Relaxed structures: WMoO6

In WMoO6, a fraction x of the Mo atoms was replaced by Cr. Every composition used one cell of 16 atoms with 2 of these sites, and the atoms and the lattice relaxed.

WCrO6 (Pm), relaxed in rVV10 (doubtful):
{"group": "Pm", "cell": {"a": 3.928, "b": 3.614, "c": 7.133, "beta": 103.3}, "sites": [["Cr", "1b", 0.6826, 0.5, 0.7083], ["O", "1a", 0.2778, 0, 0.0479], ["O", "1a", 0.5545, 0, 0.6378], ["O", "1a", 0.8981, 0, 0.3227], ["O", "1b", 0.0745, 0.5, 0.6766], ["O", "1b", 0.4482, 0.5, 0.3792], ["O", "1b", 0.7215, 0.5, 0.9326], ["W", "1a", 0.3429, 0, 0.295]]}
